Relaxed structures: CeGa2Al2

Films of CeGa2Al2 with (100) faces were cut to different thicknesses. Each has the bulk's composition, and bare surfaces. Indices refer to the conventional cell of the ordered crystal (I4/mmm). The in-plane lattice was held at the bulk's, and all atoms relaxed.

CeGa2Al2 (I4/mmm), spin-polarized, relaxed in PBE (GPAW):
{"group": "I4/mmm", "cell": {"a": 4.198, "c": 11.325}, "sites": [["Al", "4d", 0, 0.5, 0.25], ["Ce", "2a", 0, 0, 0], ["Ga", "4e", 0, 0, 0.3895]]}

The (100) surface of CeGa2Al2 (I4/mmm), 4.2 Å film, spin-polarized, relaxed in PBE (GPAW):
10
Lattice="11.3259 0 0 0 4.1974 0 0 0 15.0949" pbc="T T F"
Al 3.049 0 6.331
Al 8.277 0 6.331
Ga 1.457 2.099 6.363
Ga 9.869 2.099 6.363
Ce 5.663 2.099 6.9
Ce 0 0 8.195
Ga 4.206 0 8.732
Ga 7.12 0 8.732
Al 2.614 2.099 8.764
Al 8.712 2.099 8.764
